Relaxed structures: IrPt2PdSi4

The amount of Al in IrPt2PdSi4 was varied, by putting it in place of one Si atom (site 4 of 4) in cells of 32, 16 and 8 atoms. In each cell the atoms and the lattice relaxed.

Al substituting for Si (site 4 of 4) in IrPt2PdSi4 (Pm), 6.25% Al, relaxed in PBE (VASP):
32
Lattice="-5.5631 0 -6.0731 5.5798 0 -6.0894 5.5714 -7.1182 -0.0082" pbc="T T T"
Pt 2.837 -5.339 -10.324
Pt 2.813 -1.78 -10.319
Si 0.981 -0.001 -9.572
Si 0.969 -3.577 -9.547
Si 4.609 -1.772 -8.653
Si 4.646 -5.339 -8.582
Si -0.962 -1.787 -8.645
Pd 2.817 -7.101 -7.957
Pd 2.817 -3.576 -7.956
Pd 2.8 -0.007 -7.958
Ir 5.583 -3.507 -7.282
Ir 0.011 -0.052 -7.274
Ir 0.049 -3.446 -7.228
Si 1.621 -5.339 -6.666
Si 7.267 -5.339 -6.654
Si 1.76 -1.773 -6.574
Si 3.819 -7.105 -5.62
Si -1.756 -3.557 -5.628
Si 3.819 -3.573 -5.62
Si 3.815 -0.002 -5.636
Pt 0.013 -5.339 -4.88
Pt 5.605 -5.339 -4.916
Pt 0.015 -1.76 -4.869
Pt 5.587 -1.799 -4.877
Pt 2.789 -5.339 -4.284
Pt 2.805 -1.78 -4.238
Si 6.532 -7.1 -3.474
Si 0.973 -3.558 -3.491
Al 4.624 -5.339 -2.483
Pd 2.792 -3.552 -1.876
Ir 0.041 -0.113 -1.146
Si 1.752 -1.786 -0.493

Al substituting for Si (site 4 of 4) in IrPt2PdSi4 (Pm), 12.5% Al, relaxed in PBE (VASP):
16
Lattice="-5.5918 3.5279 -0.005 5.5918 3.5279 0.005 -0.0062 -3.5279 -6.1307" pbc="T T T"
Si 3.823 -0.056 -5.681
Si -1.768 0.056 -5.686
Pt -0.009 -1.764 -4.951
Pt 0.042 1.764 -4.856
Pt -2.793 1.764 -4.29
Pt 2.817 1.764 -4.314
Si 0.958 -0.029 -3.487
Si 0.958 3.557 -3.487
Si 4.577 1.764 -2.626
Al -0.945 1.764 -2.461
Pd 2.808 3.479 -1.888
Pd -2.784 3.577 -1.893
Ir 0.04 -0.184 -1.159
Ir 0.04 3.712 -1.159
Si 1.554 1.764 -0.614
Si 1.818 5.292 -0.485

Al substituting for Si (site 4 of 4) in IrPt2PdSi4 (Pm), 25% Al, relaxed in PBE (VASP):
8
Lattice="0 -3.5699 0 -5.5422 0 -0.0018 -0.0028 0 -6.1615" pbc="T T T"
Si -1.735 0 -5.711
Pt -5.528 -1.785 -4.92
Pt -2.778 -1.785 -4.39
Si -4.606 0 -3.488
Al -0.978 -1.785 -2.557
Pd -2.753 0 -1.889
Ir -5.475 0 -1.145
Si -3.868 -1.785 -0.556
